Relaxed structures: InAlBSb3

Films of InAlBSb3 with (010) faces were cut to different thicknesses. Each has the bulk's composition, and bare surfaces. Indices refer to the conventional cell of the ordered crystal (Imm2). On the tetragonal axes of the simpler crystal in which Al and In aren't told apart, (010) is of the type {100}. The in-plane lattice was held at the bulk's, and all atoms relaxed.

InAlBSb3 (Imm2), relaxed in r2SCAN+D3(BJ):
{"group": "Imm2", "cell": {"a": 4.158, "b": 4.178, "c": 18.49}, "sites": [["Al", "2a", 0, 0, 0.3426], ["B", "2a", 0, 0, 0.9967], ["In", "2a", 0, 0, 0.6601], ["Sb", "2b", 0, 0.5, 0.2578], ["Sb", "2b", 0, 0.5, 0.5625], ["Sb", "2b", 0, 0.5, 0.9302]]}

The (010) surface of InAlBSb3 (Imm2), 4.2 Å film, relaxed in r2SCAN:
12
Lattice="18.5637 0 0 0 4.1825 0 0 0 15.0827" pbc="T T F"
Sb 14.273 0 4.776
Al 12.176 0 6.321
In 15.304 2.091 6.257
Sb 7.844 0 6.744
B 8.921 2.091 7.121
Sb 11.097 2.091 7.4
Sb 1.815 0 7.683
B 18.202 0 7.962
Sb 17.126 2.091 8.339
In 6.022 0 8.826
Al 2.894 2.091 8.762
Sb 4.991 2.091 10.306

The (010) surface of InAlBSb3 (Imm2), 4.2 Å film, relaxed in PBEsol:
12
Lattice="18.4899 0 0 0 4.1583 0 0 0 15.0827" pbc="T T F"
Sb 14.113 0 4.811
In 15.195 2.079 6.259
Al 12.125 0 6.494
Sb 7.886 0 6.86
B 8.928 2.079 7.281
Sb 1.845 0 7.432
Sb 11.09 2.079 7.651
B 18.173 0 7.801
Sb 17.131 2.079 8.223
Al 2.88 2.079 8.588
In 5.95 0 8.824
Sb 4.868 2.079 10.272

The (010) surface of InAlBSb3 (Imm2), 4.2 Å film, relaxed in r2SCAN+D3(BJ):
12
Lattice="18.4898 0 0 0 4.1585 0 0 0 15.0827" pbc="T T F"
Sb 14.183 0 4.858
In 15.231 2.079 6.335
Al 12.129 0 6.455
Sb 7.836 0 6.696
B 8.901 2.079 7.134
Sb 1.811 0 7.52
Sb 11.056 2.079 7.563
B 18.146 0 7.949
Sb 17.081 2.079 8.386
Al 2.884 2.079 8.627
In 5.986 0 8.748
Sb 4.938 2.079 10.224

The (010) surface of InAlBSb3 (Imm2), 6.2 Å film, relaxed in r2SCAN:
18
Lattice="18.5637 0 0 0 4.1825 0 0 0 17.1654" pbc="T T F"
Sb 13.592 0 6.101
Sb 8.311 0 6.181
Sb 1.192 0 6.446
In 15.273 2.091 6.803
Al 2.699 2.091 6.988
B 9.212 2.091 6.974
B 0.204 0 8.583
In 6.78 0 8.583
Al 12.517 0 8.583
Sb 4.822 2.091 8.583
Sb 10.791 2.091 8.583
Sb 17.48 2.091 8.583
Al 2.699 2.091 10.177
B 9.212 2.091 10.191
In 15.273 2.091 10.362
Sb 1.192 0 10.72
Sb 8.311 0 10.984
Sb 13.592 0 11.065

The (010) surface of InAlBSb3 (Imm2), 6.2 Å film, relaxed in PBEsol:
18
Lattice="18.4899 0 0 0 4.1583 0 0 0 17.1654" pbc="T T F"
Sb 13.525 0 6.096
Sb 8.302 0 6.184
Sb 1.14 0 6.448
In 15.219 2.079 6.839
Al 2.654 2.079 7.039
B 9.172 2.079 6.992
B 0.206 0 8.583
In 6.812 0 8.583
Al 12.495 0 8.583
Sb 4.812 2.079 8.583
Sb 10.75 2.079 8.583
Sb 17.442 2.079 8.583
Al 2.654 2.079 10.126
B 9.172 2.079 10.173
In 15.219 2.079 10.326
Sb 1.14 0 10.718
Sb 8.302 0 10.981
Sb 13.525 0 11.07

The (010) surface of InAlBSb3 (Imm2), 6.2 Å film, relaxed in r2SCAN+D3(BJ):
18
Lattice="18.4898 0 0 0 4.1585 0 0 0 17.1654" pbc="T T F"
Sb 13.525 0 6.097
Sb 8.281 0 6.176
Sb 1.178 0 6.443
In 15.214 2.079 6.802
Al 2.689 2.079 6.99
B 9.18 2.079 6.972
B 0.201 0 8.583
In 6.768 0 8.583
Al 12.474 0 8.583
Sb 4.805 2.079 8.583
Sb 10.75 2.079 8.583
Sb 17.408 2.079 8.583
Al 2.689 2.079 10.175
B 9.18 2.079 10.193
In 15.214 2.079 10.363
Sb 1.178 0 10.722
Sb 8.281 0 10.989
Sb 13.525 0 11.068

The (010) surface of InAlBSb3 (Imm2), 8.3 Å film, relaxed in r2SCAN:
24
Lattice="18.5637 0 0 0 4.1825 0 0 0 19.2481" pbc="T T F"
Sb 8.615 0 6.24
Sb 1.136 0 6.314
Sb 13.374 0 6.289
Al 2.604 2.091 6.893
In 15.013 2.091 7.02
B 9.352 2.091 7.195
In 6.644 0 8.291
Sb 4.786 2.091 8.33
B 0.07 0 8.388
Sb 17.384 2.091 8.503
Al 12.397 0 8.782
Sb 10.727 2.091 8.989
Sb 1.445 0 10.259
Al 3.115 2.091 10.466
Sb 8.102 0 10.745
Sb 14.068 0 10.918
B 9.352 2.091 10.86
In 15.925 2.091 10.957
B 0.07 0 12.053
In 5.731 0 12.228
Al 11.886 0 12.355
Sb 10.418 2.091 12.934
Sb 4.092 2.091 12.959
Sb 17.897 2.091 13.008

The (010) surface of InAlBSb3 (Imm2), 8.3 Å film, relaxed in PBEsol:
24
Lattice="18.4899 0 0 0 4.1583 0 0 0 19.2481" pbc="T T F"
Sb 1.111 0 6.271
Sb 8.778 0 6.269
Sb 13.117 0 6.458
Al 2.556 2.079 6.96
In 14.8 2.079 7.167
B 9.415 2.079 7.269
In 6.753 0 8.247
Sb 4.87 2.079 8.177
B 0.003 0 8.29
Sb 17.273 2.079 8.462
Al 12.368 0 9.02
Sb 10.651 2.079 9.146
Sb 1.406 0 10.103
Al 3.123 2.079 10.228
Sb 8.028 0 10.786
B 9.248 2.079 10.958
In 15.998 2.079 11.001
Sb 14.115 0 11.071
B 0.17 0 11.979
In 5.556 0 12.081
Al 11.801 0 12.288
Sb 3.873 2.079 12.79
Sb 10.356 2.079 12.977
Sb 18.023 2.079 12.98

The (010) surface of InAlBSb3 (Imm2), 8.3 Å film, relaxed in r2SCAN+D3(BJ):
24
Lattice="18.4898 0 0 0 4.1585 0 0 0 19.2481" pbc="T T F"
Sb 8.608 0 6.233
Sb 1.116 0 6.306
Sb 13.295 0 6.299
Al 2.587 2.079 6.893
In 14.94 2.079 7.036
B 9.332 2.079 7.2
In 6.635 0 8.272
Sb 4.773 2.079 8.319
B 0.061 0 8.384
Sb 17.305 2.079 8.513
Al 12.357 0 8.8
Sb 10.685 2.079 9.005
Sb 1.44 0 10.243
Al 3.112 2.079 10.449
Sb 8.06 0 10.735
Sb 14.018 0 10.93
B 9.306 2.079 10.864
In 15.88 2.079 10.976
B 0.087 0 12.048
In 5.695 0 12.213
Al 11.832 0 12.355
Sb 4.05 2.079 12.949
Sb 10.36 2.079 12.942
Sb 17.853 2.079 13.015
